MnRu2Zn (R-3m)

This crystal was derived from MnIr2Ga (Fm-3m) by replacing Ga by Zn, then replacing Ir by Ru.

Method
r2SCAN: meta-GGA DFT (VASP), gave the structure
PBEsol: plane-wave DFT (VASP), relaxed for itself
MACE-MPA-0: machine-learned potential, relaxed for itself
SOGGA11: plane-wave DFT (VASP), at the r2SCAN geometry

Computing times, on virtual CPUs of a shared Intel Xeon server
Method | k-points | One run
r2SCAN (VASP) | 10×10×10 | not given
PBEsol (VASP) | 10×10×10 | not given
SOGGA11 (VASP) | 10×10×10 | not given
MACE-MPA-0 | n/a | under 1 s on 1 CPU
PBEsol+DMFT (w2dynamics) | 16×16×16 | 6.8 min on 8 CPUs
One run is the wall time to compute the 8-atom cell from scratch, at fixed geometry with those k-points, plus any analysis of its bands, orbitals and charges, which differs between methods. DMFT's k-points and times are for primitive cells, which can have fewer atoms, and one run covers its bands and all the iterations of its loop.

To within 0.02 Å, the relaxed crystal has the higher symmetry Fm-3m. In a test of crystals so near a higher symmetry, about one in twenty had stopped over 1 meV per atom short of its minimum. r2SCAN tends to overstate a metal's moments. The formation energy's elemental references include antiferromagnetic fcc Mn. SOGGA11 is a GGA of the Minnesota family, which keeps the gradient expansion to second order and was otherwise fitted to molecules. The density of states is a broadened average over interpolated bands, and can be 20% or more from the value at the Fermi level itself. Bulk MnRu2Zn was computed with one antiparallel order, which can lower its symmetry. At its relaxed geometry under PBEsol, the parallel order ends about 35 meV per magnetic atom higher, and no other order was tried. That test may not hold for r2SCAN, which finds much larger moments.

Properties
Property | Method and value
Formation energy (eV/atom) | r2SCAN gives −0.043, PBEsol gives 0.054, MACE-MPA-0 gives 0.009
Volume per atom (Å³) | r2SCAN gives 13.22, PBEsol gives 12.82, MACE-MPA-0 gives 13.47
Bulk modulus (GPa) | MACE-MPA-0 gives 211
Density of states within 0.4 eV of E_F (states/eV per atom) | r2SCAN gives 0.86, PBEsol gives 1.02, SOGGA11 gives 1.10

It has no band gap in r2SCAN, and the states at the Fermi level are mainly Ru d. Dynamical mean-field theory (PBEsol+DMFT in w2dynamics; U = 6 eV and J = 0.76 eV on Mn d; U = 4.7 eV and J = 0.62 eV on Ru d) describes the paramagnet at 600 K. Such results depend on U and J. The paramagnet is a bad metal, in which d electrons of Mn scatter too strongly to form quasiparticles, so it has no mass enhancement. It has unscreened d moments of up to 2.9 μB.

Stability
At 0 K, MACE-MPA-0 finds no imaginary vibration in a supercell of 32 atoms.

Structure
Trigonal, R-3m (No. 166, hexagonal axes), with a = 4.216 Å, c = 10.307 Å
Mn 3a (0, 0, 0)
Zn 3b (0, 0, 1/2)
Ru 6c (0, 0, 0.2495)